Relaxed structures: Si4C3Ge

One point defect at a time was put into Si4C3Ge: Si vacancy (next to 3 C); Ge-on-Si antisite (next to 2 C); Ge vacancy. The perfect cell has 32 atoms. Its lattice was held, and the atoms relaxed.

Si4C3Ge (Pmc21), relaxed in r2SCAN (our DFT code):
{"group": "Pmc2_1", "cell": {"a": 6.611, "b": 5.64, "c": 5.354}, "sites": [["C", "2a", 0, 0.1585, 0.8814], ["C", "4c", 0.2249, 0.3458, 0.3754], ["Ge", "2b", 0.5, 0.1677, 0.8722], ["Si", "2a", 0, 0.1621, 0.511], ["Si", "2b", 0.5, 0.2317, 0.4511], ["Si", "4c", 0.2134, 0.3449, 0.0168]]}

Si4C3Ge (Pmc21), relaxed in BEEF-vdW (VASP):
{"group": "Pmc2_1", "cell": {"a": 6.647, "b": 5.667, "c": 5.376}, "sites": [["C", "2a", 0, 0.1579, 0.8814], ["C", "4c", 0.224, 0.3463, 0.3755], ["Ge", "2b", 0.5, 0.1677, 0.8725], ["Si", "2a", 0, 0.1622, 0.5114], ["Si", "2b", 0.5, 0.2336, 0.4496], ["Si", "4c", 0.2125, 0.345, 0.0171]]}

Si4C3Ge (Pmc21), relaxed in r2SCAN+D3(BJ) (our DFT code):
{"group": "Pmc2_1", "cell": {"a": 6.587, "b": 5.62, "c": 5.334}, "sites": [["C", "2a", 0, 0.1582, 0.8812], ["C", "4c", 0.2248, 0.3458, 0.3756], ["Ge", "2b", 0.5, 0.1674, 0.8722], ["Si", "2a", 0, 0.1621, 0.5112], ["Si", "2b", 0.5, 0.2322, 0.4506], ["Si", "4c", 0.2133, 0.3448, 0.0169]]}

A neutral Si vacancy (next to 3 C) in Si4C3Ge (Pmc21), 32-atom cell, relaxed in r2SCAN (our DFT code):
31
Lattice="0 5.6403 5.3538 0 -5.6403 5.3538 6.6105 0 5.3538" pbc="T T T"
Si 0.059 -0.974 2.654
C 1.54 -1.982 3.366
C 0.046 0.804 3.386
Si 0.066 -4.769 5.343
Si 1.463 -2.005 5.295
Si 0.032 0.853 5.348
Si 3.341 1.352 5.332
Si 1.489 3.688 5.314
Ge 3.358 -0.904 5.92
C 1.587 -3.751 6.037
C 0.056 -0.949 6.032
C 1.514 1.917 6
C 0.053 4.707 6.037
Si 1.446 1.926 7.921
Si 5.294 1.913 7.928
Si 5.228 -3.715 8.001
Si 0.062 -0.981 8.005
Ge 1.693 -3.804 8.095
Si 3.361 -1.286 8.255
Si 3.387 4.402 8.449
C 5.136 -1.992 8.731
Ge 3.371 0.942 8.705
C 5.206 3.64 8.731
C 1.589 -1.91 8.754
Si 5.233 -1.978 10.663
Si 5.263 3.643 10.657
Si 3.355 1.241 10.967
C 5.196 -3.734 11.357
Ge 3.369 -0.971 11.532
C 5.137 1.897 11.458
C 6.602 0.837 14.06

A neutral Si vacancy (next to 3 C) in Si4C3Ge (Pmc21), 32-atom cell, relaxed in PBEsol (our DFT code):
31
Lattice="0 5.6293 5.3391 0 -5.6293 5.3391 6.6085 0 5.3391" pbc="T T T"
Si 0.052 -0.975 2.644
C 1.533 -1.981 3.358
C 0.038 0.798 3.378
Si 0.075 -4.76 5.326
Si 1.457 -2.002 5.285
Si 0.027 0.855 5.333
Si 3.356 1.39 5.289
Si 1.484 3.679 5.297
Ge 3.359 -0.879 5.894
C 1.586 -3.745 6.026
C 0.057 -0.94 6.02
C 1.507 1.911 5.977
C 0.054 4.702 6.023
Si 1.429 1.921 7.892
Si 5.304 1.914 7.898
Si 5.208 -3.722 7.996
Si 0.064 -0.981 7.981
Ge 1.694 -3.818 8.073
Si 3.362 -1.301 8.242
Si 3.375 4.373 8.447
C 5.138 -1.987 8.705
C 1.588 -1.919 8.725
Ge 3.368 0.94 8.668
C 5.203 3.636 8.71
Si 5.24 -1.97 10.632
Si 5.267 3.633 10.633
Si 3.358 1.257 10.937
C 5.209 -3.724 11.324
C 5.138 1.892 11.434
Ge 3.368 -0.964 11.507
C 6.606 0.829 14.025

A neutral Si vacancy (next to 3 C) in Si4C3Ge (Pmc21), 32-atom cell, relaxed in BEEF-vdW (VASP):
31
Lattice="0 5.6674 5.3758 0 -5.6674 5.3758 6.6475 0 5.3758" pbc="T T T"
Si 0.054 -0.982 2.665
C 1.539 -1.993 3.379
C 0.028 0.798 3.406
Si 1.468 -2.016 5.317
Si 3.358 1.384 5.339
Si 1.489 3.704 5.336
Si 0.071 -4.792 5.366
Si 0.026 0.856 5.371
Ge 3.377 -0.898 5.94
C 1.508 1.928 6.025
C 1.598 -3.77 6.057
C 0.057 -0.952 6.058
C 0.052 4.732 6.063
Si 1.443 1.939 7.949
Si 5.272 -3.733 8.032
Si 0.065 -0.99 8.037
Si 5.332 1.927 7.956
Ge 1.715 -3.844 8.145
Si 3.378 -1.299 8.299
Si 3.403 4.425 8.494
Ge 3.389 0.951 8.731
C 5.167 -2.006 8.767
C 1.594 -1.919 8.793
C 5.24 3.657 8.767
Si 5.27 -1.991 10.706
Si 5.295 3.661 10.7
Si 3.375 1.256 11.009
C 5.24 -3.749 11.405
C 5.168 1.907 11.506
Ge 3.388 -0.977 11.575
C 6.644 0.835 14.12

A neutral Si vacancy (next to 3 C) in Si4C3Ge (Pmc21), 32-atom cell, relaxed in r2SCAN+D3(BJ) (our DFT code):
31
Lattice="0 5.6198 5.3336 0 -5.6198 5.3336 6.5871 0 5.3336" pbc="T T T"
Si 0.058 -0.972 2.644
C 1.535 -1.975 3.353
C 0.05 0.8 3.373
Si 0.066 -4.752 5.322
Si 1.457 -1.997 5.276
Si 0.031 0.851 5.327
Si 3.33 1.35 5.305
Si 1.485 3.676 5.294
Ge 3.347 -0.896 5.896
C 1.58 -3.737 6.016
C 0.056 -0.943 6.011
C 1.509 1.909 5.975
C 0.052 4.691 6.015
Si 1.439 1.917 7.89
Si 5.277 1.906 7.896
Si 5.196 -3.708 7.976
Si 0.063 -0.978 7.974
Ge 1.696 -3.793 8.066
Si 3.35 -1.283 8.224
Si 3.377 4.388 8.425
C 5.117 -1.985 8.698
C 1.584 -1.904 8.72
Ge 3.359 0.937 8.67
C 5.188 3.626 8.698
Si 5.214 -1.969 10.623
Si 5.245 3.629 10.617
Si 3.343 1.239 10.925
C 5.176 -3.721 11.311
C 5.118 1.889 11.416
Ge 3.357 -0.964 11.494
C 6.577 0.833 14.007

A neutral Ge-on-Si antisite (next to 2 C) in Si4C3Ge (Pmc21), 32-atom cell, relaxed in r2SCAN (our DFT code):
32
Lattice="0 5.6403 5.3538 0 -5.6403 5.3538 6.6105 0 5.3538" pbc="T T T"
Si 0.012 -0.917 2.62
C 1.493 -1.95 3.341
Si 0.001 -4.729 5.297
Si 1.405 -1.948 5.261
Si 1.403 3.692 5.269
Si 3.305 1.325 5.611
C 1.486 -3.689 6.026
C 0.002 -0.894 5.995
Ge 3.305 -0.93 5.972
C 1.483 1.949 6.024
C 5.127 1.949 6.024
Si 1.4 -3.701 7.946
Si 5.211 -3.701 7.946
Si 1.406 1.947 7.94
Si 5.205 1.947 7.94
Ge 3.305 -1.292 8.258
Si 3.305 4.336 8.293
Ge 3.305 -4.687 8.711
C 1.426 -1.972 8.712
C 5.185 -1.972 8.712
C 0.004 0.885 8.669
C 6.606 0.885 8.669
Ge 3.305 0.988 8.729
C 5.118 3.691 8.695
Si 5.208 -1.948 10.623
Si 5.206 3.692 10.614
Si 6.609 0.911 10.651
Si 3.305 1.304 10.986
C 6.609 4.747 11.349
Ge 3.305 -0.953 11.389
C 5.124 1.951 11.379
Si 6.598 -0.917 13.328

A neutral Ge-on-Si antisite (next to 2 C) in Si4C3Ge (Pmc21), 32-atom cell, relaxed in PBEsol (our DFT code):
32
Lattice="0 5.6293 5.3391 0 -5.6293 5.3391 6.6085 0 5.3391" pbc="T T T"
Si 0.012 -0.916 2.608
C 1.486 -1.949 3.33
Si 1.396 -1.944 5.244
Si 0.001 -4.719 5.278
Si 1.396 3.687 5.253
Si 3.304 1.351 5.609
Ge 3.304 -0.917 5.946
C 1.48 -3.681 6.008
C 0.002 -0.885 5.982
C 1.476 1.947 6.005
C 5.132 1.947 6.005
Si 1.393 -3.696 7.922
Si 5.215 -3.696 7.922
Si 1.398 1.942 7.916
Si 5.211 1.942 7.916
Ge 3.304 -1.311 8.24
Si 3.304 4.301 8.286
C 0.004 0.876 8.648
C 6.604 0.876 8.648
Ge 3.304 -4.687 8.686
C 1.422 -1.97 8.686
C 5.187 -1.97 8.686
Ge 3.304 0.981 8.706
C 5.123 3.681 8.669
Si 5.212 -1.942 10.592
Si 6.607 0.91 10.617
Si 5.212 3.685 10.583
Si 3.304 1.325 10.973
C 5.129 1.949 11.347
C 6.607 4.744 11.321
Ge 3.304 -0.945 11.36
Si 6.596 -0.916 13.286

A neutral Ge-on-Si antisite (next to 2 C) in Si4C3Ge (Pmc21), 32-atom cell, relaxed in BEEF-vdW (VASP):
32
Lattice="0 5.6674 5.3758 0 -5.6674 5.3758 6.6475 0 5.3758" pbc="T T T"
Si 0.015 -0.922 2.629
C 1.496 -1.961 3.354
Si 0.001 -4.752 5.317
Si 1.406 -1.959 5.28
Si 1.403 3.709 5.289
Si 3.324 1.346 5.64
C 0.002 -0.895 6.021
Ge 3.324 -0.932 5.986
C 1.486 1.96 6.049
C 5.162 1.96 6.049
C 1.488 -3.704 6.051
Si 1.4 -3.718 7.978
Si 5.248 -3.718 7.978
Si 1.407 1.958 7.971
Si 5.24 1.958 7.971
Ge 3.324 -1.309 8.297
Si 3.324 4.345 8.335
Ge 3.324 -4.709 8.744
C 1.418 -1.987 8.749
C 5.229 -1.987 8.749
C 0.005 0.885 8.705
C 6.643 0.885 8.705
C 5.151 3.706 8.73
Ge 3.324 1 8.766
Si 5.244 -1.958 10.665
Si 6.646 0.916 10.693
Si 5.241 3.709 10.656
Si 3.324 1.322 11.041
Ge 3.324 -0.958 11.435
C 5.159 1.963 11.427
C 6.646 4.773 11.397
Si 6.633 -0.922 13.381

A neutral Ge-on-Si antisite (next to 2 C) in Si4C3Ge (Pmc21), 32-atom cell, relaxed in r2SCAN+D3(BJ) (our DFT code):
32
Lattice="0 5.6198 5.3336 0 -5.6198 5.3336 6.5871 0 5.3336" pbc="T T T"
Si 0.012 -0.914 2.609
C 1.487 -1.943 3.328
Si 1.399 -1.941 5.24
Si 1.397 3.68 5.249
Si 0.001 -4.712 5.276
Si 3.294 1.325 5.592
Ge 3.294 -0.924 5.949
C 1.48 -3.676 6.002
C 0.002 -0.889 5.974
C 1.477 1.942 6.001
C 5.11 1.942 6.001
Si 1.395 -3.688 7.916
Si 5.193 -3.688 7.916
Si 1.4 1.939 7.91
Si 5.187 1.939 7.91
Ge 3.294 -1.29 8.228
Si 3.294 4.316 8.264
C 0.004 0.88 8.637
C 6.583 0.88 8.637
Ge 3.294 -4.672 8.678
C 1.421 -1.965 8.678
C 5.166 -1.965 8.678
Ge 3.294 0.983 8.697
C 5.101 3.677 8.661
Si 5.19 -1.94 10.582
Si 6.586 0.908 10.61
Si 5.188 3.679 10.574
Si 3.294 1.303 10.947
Ge 3.294 -0.948 11.347
C 5.107 1.944 11.336
C 6.585 4.731 11.307
Si 6.575 -0.914 13.276

A neutral Ge vacancy in Si4C3Ge (Pmc21), 32-atom cell, relaxed in r2SCAN (our DFT code):
31
Lattice="0 5.6403 5.3538 0 -5.6403 5.3538 6.6105 0 5.3538" pbc="T T T"
Si 0.008 -0.898 2.647
C 0.002 0.908 3.328
C 1.523 -1.928 3.409
Si 1.391 3.692 5.222
Si 1.48 -1.949 5.33
Si 0.015 0.944 5.302
Si 3.305 1.195 5.75
C 1.514 -3.698 6.027
C 0.057 -0.869 6.012
C 1.477 1.968 6.028
C 5.133 1.968 6.028
Si 3.305 -1.388 7.935
Si 1.432 -3.701 7.957
Si 5.179 -3.701 7.957
Si 1.409 1.97 7.957
Si 5.201 1.97 7.957
Si 3.305 4.367 8.297
Ge 3.305 0.86 8.571
C 1.468 -1.942 8.654
C 5.142 -1.942 8.654
Ge 3.305 -4.692 8.825
C 5.087 3.712 8.763
Si 5.219 -1.949 10.576
Si 6.595 -4.697 10.656
Si 5.131 3.692 10.683
Si 3.305 1.277 10.903
Ge 3.305 -0.955 11.379
C 5.097 1.942 11.38
C 6.554 4.772 11.366
Si 6.603 -0.898 13.355
C 6.608 0.908 14.035

A neutral Ge vacancy in Si4C3Ge (Pmc21), 32-atom cell, relaxed in PBEsol (our DFT code):
31
Lattice="0 5.6293 5.3391 0 -5.6293 5.3391 6.6085 0 5.3391" pbc="T T T"
Si 0.013 -0.898 2.637
C 0.002 0.902 3.322
C 1.518 -1.923 3.403
Si 1.381 3.684 5.201
Si 1.486 -1.931 5.321
Si 0.012 0.944 5.284
Si 3.304 1.197 5.756
C 1.509 -3.685 6.009
C 0.05 -0.862 5.998
C 1.478 1.961 6.013
C 5.131 1.961 6.013
Si 1.426 -3.695 7.933
Si 5.183 -3.695 7.933
Si 3.304 -1.417 7.891
Si 1.404 1.968 7.939
Si 5.205 1.968 7.939
Si 3.304 4.337 8.275
Ge 3.304 0.842 8.545
C 1.464 -1.937 8.625
C 5.144 -1.937 8.625
C 5.09 3.706 8.742
Ge 3.304 -4.69 8.806
Si 5.227 -1.946 10.54
Si 6.597 -4.686 10.624
Si 5.123 3.699 10.66
Si 3.304 1.3 10.887
Ge 3.304 -0.946 11.338
C 5.1 1.944 11.348
C 6.559 4.767 11.337
Si 6.596 -0.898 13.315
C 6.607 0.902 14

A neutral Ge vacancy in Si4C3Ge (Pmc21), 32-atom cell, relaxed in BEEF-vdW (VASP):
31
Lattice="0 5.6674 5.3758 0 -5.6674 5.3758 6.6475 0 5.3758" pbc="T T T"
Si 0.012 -0.902 2.659
C 0.002 0.911 3.342
C 1.53 -1.938 3.426
Si 1.392 3.706 5.238
Si 0.014 0.951 5.323
Si 1.477 -1.954 5.355
Si 3.324 1.191 5.788
C 0.05 -0.868 6.039
C 1.517 -3.711 6.052
C 1.481 1.979 6.053
Si 3.324 -1.414 7.941
Si 1.433 -3.715 7.989
Si 5.215 -3.715 7.989
Si 1.414 1.981 7.99
Si 5.233 1.981 7.99
Si 3.324 4.379 8.334
Ge 3.324 0.856 8.605
C 1.465 -1.952 8.689
C 5.183 -1.952 8.689
C 5.117 3.73 8.802
Ge 3.324 -4.712 8.86
Si 5.255 -1.962 10.614
Si 6.633 -4.716 10.698
Si 5.17 3.714 10.73
Si 3.324 1.294 10.959
C 5.167 -3.689 11.429
Ge 3.324 -0.961 11.422
C 5.13 1.957 11.428
C 6.598 4.799 11.415
Si 6.636 -0.902 13.41
C 6.646 0.911 14.094

A neutral Ge vacancy in Si4C3Ge (Pmc21), 32-atom cell, relaxed in r2SCAN+D3(BJ) (our DFT code):
31
Lattice="0 5.6198 5.3336 0 -5.6198 5.3336 6.5871 0 5.3336" pbc="T T T"
Si 0.009 -0.895 2.636
C 0.002 0.904 3.316
C 1.517 -1.921 3.397
Si 1.386 3.679 5.201
Si 1.481 -1.938 5.312
Si 0.015 0.941 5.281
Si 3.294 1.186 5.737
C 1.509 -3.684 6.004
C 0.058 -0.864 5.99
C 1.472 1.961 6.005
C 5.115 1.961 6.005
Si 1.428 -3.689 7.927
Si 5.159 -3.689 7.927
Si 3.294 -1.384 7.897
Si 1.403 1.963 7.927
Si 5.184 1.963 7.927
Si 3.294 4.348 8.266
Ge 3.294 0.854 8.538
C 1.465 -1.934 8.618
C 5.122 -1.934 8.618
C 5.07 3.699 8.731
Ge 3.294 -4.678 8.797
Si 5.201 -1.94 10.534
Si 6.572 -4.679 10.615
Si 5.106 3.682 10.646
Si 3.294 1.276 10.863
Ge 3.294 -0.95 11.335
C 5.078 1.935 11.337
C 6.529 4.756 11.324
Si 6.579 -0.895 13.303
C 6.585 0.904 13.984
